Relaxed structures: Hf16Zr4C15N

A second N atom was put on C sites at different distances from the first, in N-doped Hf4ZrC4. All runs used one cell of 36 atoms, in which the atoms and the lattice relaxed.

Hf16Zr4C15N (Cm), relaxed in r2SCAN:
{"group": "Cm", "cell": {"a": 14.77, "b": 9.222, "c": 10.439, "beta": 134.96}, "sites": [["C", "2a", 0.0994, 0.5, 0.9007], ["C", "2a", 0.1003, 0, 0.9004], ["C", "2a", 0.1986, 0.5, 0.2985], ["C", "2a", 0.1994, 0, 0.3007], ["C", "2a", 0.3006, 0.5, 0.7004], ["C", "2a", 0.3996, 0, 0.0976], ["C", "2a", 0.4003, 0.5, 0.0993], ["C", "4b", 0.1008, 0.2491, 0.4021], ["C", "4b", 0.1994, 0.2493, 0.799], ["C", "4b", 0.301, 0.2499, 0.2008], ["C", "4b", 0.3994, 0.249, 0.5997], ["Hf", "2a", 0.1005, 0, 0.3884], ["Hf", "2a", 0.101, 0.5, 0.3892], ["Hf", "2a", 0.2118, 0.5, 0.8131], ["Hf", "2a", 0.212, 0, 0.8126], ["Hf", "2a", 0.2882, 0.5, 0.1871], ["Hf", "2a", 0.2885, 0, 0.1871], ["Hf", "2a", 0.3983, 0, 0.6118], ["Hf", "2a", 0.3985, 0.5, 0.6101], ["Hf", "4b", 0.1015, 0.2496, 0.8898], ["Hf", "4b", 0.2118, 0.25, 0.313], ["Hf", "4b", 0.288, 0.2508, 0.6867], ["Hf", "4b", 0.3988, 0.2501, 0.1102], ["N", "2a", 0.3011, 0, 0.6999], ["Zr", "2a", 0.0002, 0, 0.9998], ["Zr", "2a", 0.0009, 0.5, 0.0015], ["Zr", "4b", 0.4996, 0.2493, 0.4998]]}

Hf16Zr4C15N (Cm), relaxed in PBEsol:
{"group": "Cm", "cell": {"a": 14.652, "b": 9.164, "c": 10.355, "beta": 134.96}, "sites": [["C", "2a", 0.0996, 0.5, 0.9008], ["C", "2a", 0.1004, 0, 0.9004], ["C", "2a", 0.1987, 0.5, 0.2988], ["C", "2a", 0.1995, 0, 0.3007], ["C", "2a", 0.3006, 0.5, 0.7003], ["C", "2a", 0.3996, 0, 0.0978], ["C", "2a", 0.4002, 0.5, 0.0992], ["C", "4b", 0.1008, 0.2492, 0.4019], ["C", "4b", 0.1994, 0.2494, 0.7992], ["C", "4b", 0.3009, 0.2499, 0.2005], ["C", "4b", 0.3993, 0.2492, 0.5996], ["Hf", "2a", 0.1007, 0, 0.3898], ["Hf", "2a", 0.1009, 0.5, 0.3902], ["Hf", "2a", 0.2107, 0.5, 0.8119], ["Hf", "2a", 0.2111, 0, 0.8112], ["Hf", "2a", 0.2893, 0.5, 0.1882], ["Hf", "2a", 0.2895, 0, 0.1882], ["Hf", "2a", 0.3982, 0, 0.6109], ["Hf", "2a", 0.3986, 0.5, 0.6092], ["Hf", "4b", 0.1015, 0.2496, 0.8908], ["Hf", "4b", 0.2107, 0.2501, 0.3118], ["Hf", "4b", 0.2891, 0.2505, 0.6878], ["Hf", "4b", 0.3989, 0.2501, 0.1093], ["N", "2a", 0.301, 0, 0.6997], ["Zr", "2a", 0.0002, 0, 0.9998], ["Zr", "2a", 0.0006, 0.5, 0.001], ["Zr", "4b", 0.4996, 0.2494, 0.4999]]}

Hf8Zr2C7N (P1), close pair, relaxed in r2SCAN:
36
Lattice="0.0004 7.3743 -4.6043 7.3741 0.0003 4.6042 7.3744 0.0003 -4.6046" pbc="T T T"
Hf 6.556 5.067 -6.91
Hf 9.682 6.564 -6.906
C 8.106 2.204 -4.605
Hf 5.995 2.876 -4.604
Hf 8.752 4.501 -4.608
C 6.634 5.178 -4.612
Hf 4.511 6.01 -4.592
Hf 11.874 5.997 -4.613
C 2.232 6.645 -4.613
C 9.59 6.642 -4.597
Hf 5.068 0.824 -2.311
C 2.971 1.465 -2.294
C 10.34 1.481 -2.31
Hf 8.188 2.306 -2.303
C 5.888 2.946 -2.295
C 13.26 2.96 -2.308
Zr 3.682 3.691 -2.31
Zr 11.059 3.683 -2.294
C 1.472 4.421 -2.303
C 8.863 4.419 -2.301
Hf 6.563 5.064 -2.299
C 4.425 5.91 -2.311
N 11.788 5.917 -2.295
Hf 9.699 6.55 -2.303
Zr 7.386 0 0.01
N 5.155 0.713 -0.009
C 12.535 0.726 0.008
Hf 2.865 1.382 0
Hf 10.244 1.381 -0.001
C 8.093 2.201 0.001
Hf 5.991 2.87 -0.001
Hf 8.753 4.497 0.003
C 6.632 5.162 0.007
Zr 7.379 7.371 -0.009
Hf 5.066 0.818 2.309
Hf 8.183 2.306 2.303

Hf8Zr2C7N (P1), close pair, relaxed in PBEsol:
36
Lattice="0.0003 7.3148 -4.5766 7.3149 0.0003 4.5767 7.315 0.0001 -4.577" pbc="T T T"
Hf 6.507 5.035 -6.869
Hf 9.596 6.516 -6.864
C 8.041 2.188 -4.578
Hf 5.937 2.858 -4.576
Hf 8.69 4.458 -4.58
C 6.583 5.133 -4.583
Hf 11.772 5.941 -4.582
Hf 4.469 5.956 -4.568
C 2.212 6.591 -4.584
C 9.512 6.589 -4.57
Hf 5.034 0.807 -2.294
C 2.945 1.454 -2.281
C 10.256 1.468 -2.295
Hf 8.116 2.279 -2.29
C 5.843 2.925 -2.283
C 13.156 2.937 -2.293
Zr 3.653 3.661 -2.295
Zr 10.971 3.656 -2.281
C 1.46 4.385 -2.289
C 8.788 4.382 -2.288
Hf 6.517 5.031 -2.285
C 4.388 5.861 -2.296
N 11.693 5.867 -2.283
Hf 9.615 6.504 -2.29
Zr 7.324 0.001 0.009
N 5.114 0.71 -0.008
C 12.435 0.72 0.007
Hf 2.852 1.378 0.001
Hf 10.169 1.378 -0.001
C 8.03 2.186 0.001
Hf 5.933 2.849 -0.001
Hf 8.69 4.454 0.003
C 6.581 5.12 0.005
Zr 7.319 7.312 -0.008
Hf 5.033 0.805 2.293
Hf 8.111 2.279 2.29

Hf8Zr2C7N (Pm), middle pair, relaxed in r2SCAN:
{"group": "Pm", "cell": {"a": 7.373, "b": 4.603, "c": 7.377, "beta": 90.12}, "sites": [["C", "1a", 0.098, 0, 0.6998], ["C", "1a", 0.2992, 0, 0.1], ["C", "1a", 0.7022, 0, 0.902], ["C", "1b", 0.1971, 0.5, 0.3996], ["C", "1b", 0.4014, 0.5, 0.7993], ["C", "1b", 0.601, 0.5, 0.2014], ["C", "1b", 0.8002, 0.5, 0.5969], ["Hf", "1a", 0.1851, 0, 0.3887], ["Hf", "1a", 0.39, 0, 0.8128], ["Hf", "1a", 0.6111, 0, 0.1872], ["Hf", "1a", 0.8124, 0, 0.6118], ["Hf", "1b", 0.1106, 0.5, 0.6871], ["Hf", "1b", 0.3133, 0.5, 0.1098], ["Hf", "1b", 0.6877, 0.5, 0.8902], ["Hf", "1b", 0.8891, 0.5, 0.3136], ["N", "1a", 0.9017, 0, 0.3009], ["Zr", "1a", 0.001, 0, 0.9985], ["Zr", "1b", 0.4988, 0.5, 0.5003]]}

Hf8Zr2C7N (Pm), middle pair, relaxed in PBEsol:
{"group": "Pm", "cell": {"a": 7.314, "b": 4.575, "c": 7.317, "beta": 90.12}, "sites": [["C", "1a", 0.2982, 0, 0.0981], ["C", "1a", 0.7006, 0, 0.9001], ["C", "1a", 0.9018, 0, 0.3003], ["C", "1b", 0.1997, 0.5, 0.4029], ["C", "1b", 0.3995, 0.5, 0.7989], ["C", "1b", 0.5986, 0.5, 0.2004], ["C", "1b", 0.8025, 0.5, 0.6001], ["Hf", "1a", 0.1886, 0, 0.3895], ["Hf", "1a", 0.3893, 0, 0.8114], ["Hf", "1a", 0.6091, 0, 0.1883], ["Hf", "1a", 0.8143, 0, 0.6105], ["Hf", "1b", 0.1099, 0.5, 0.6876], ["Hf", "1b", 0.3111, 0.5, 0.109], ["Hf", "1b", 0.6877, 0.5, 0.891], ["Hf", "1b", 0.8904, 0.5, 0.3117], ["N", "1a", 0.0983, 0, 0.6992], ["Zr", "1a", 0.9993, 0, 0.0012], ["Zr", "1b", 0.5012, 0.5, 0.4997]]}

Hf8Zr2C7N (Cc), far pair, relaxed in r2SCAN:
{"group": "Cc", "cell": {"a": 14.744, "b": 9.208, "c": 10.418, "beta": 134.92}, "sites": [["C", "4a", 0.0241, 0.3759, 0.0984], ["C", "4a", 0.0248, 0.1259, 0.6001], ["C", "4a", 0.2251, 0.3741, 0.9016], ["C", "4a", 0.2261, 0.1242, 0.4014], ["C", "4a", 0.324, 0.3742, 0.2984], ["C", "4a", 0.3248, 0.1243, 0.8004], ["C", "4a", 0.4257, 0.3749, 0.7004], ["Hf", "4a", 0.0233, 0.3749, 0.6115], ["Hf", "4a", 0.0235, 0.1249, 0.1097], ["Hf", "4a", 0.2258, 0.1246, 0.8888], ["Hf", "4a", 0.2263, 0.3746, 0.3896], ["Hf", "4a", 0.3368, 0.375, 0.8131], ["Hf", "4a", 0.337, 0.125, 0.3126], ["Hf", "4a", 0.413, 0.3758, 0.1868], ["Hf", "4a", 0.4133, 0.1258, 0.6868], ["N", "4a", 0.426, 0.1249, 0.1997], ["Zr", "4a", 0.1249, 0.1259, 0.4997], ["Zr", "4a", 0.1254, 0.3759, 0.0011]]}

Hf8Zr2C7N (Cc), far pair, relaxed in PBEsol:
{"group": "Cc", "cell": {"a": 14.627, "b": 9.153, "c": 10.333, "beta": 134.93}, "sites": [["C", "4a", 0.024, 0.1243, 0.5987], ["C", "4a", 0.0247, 0.3743, 0.0984], ["C", "4a", 0.2253, 0.1258, 0.4001], ["C", "4a", 0.2259, 0.3758, 0.9016], ["C", "4a", 0.3244, 0.1251, 0.7997], ["C", "4a", 0.4252, 0.3756, 0.6995], ["C", "4a", 0.4259, 0.1256, 0.2014], ["Hf", "4a", 0.0238, 0.3746, 0.6095], ["Hf", "4a", 0.024, 0.1246, 0.1098], ["Hf", "4a", 0.2263, 0.1248, 0.8911], ["Hf", "4a", 0.2267, 0.3749, 0.3894], ["Hf", "4a", 0.3356, 0.3744, 0.812], ["Hf", "4a", 0.3359, 0.1245, 0.3121], ["Hf", "4a", 0.4139, 0.3749, 0.1887], ["Hf", "4a", 0.4143, 0.1249, 0.6881], ["N", "4a", 0.3241, 0.3751, 0.3005], ["Zr", "4a", 0.1249, 0.3758, 0.9993], ["Zr", "4a", 0.1252, 0.1258, 0.5002]]}
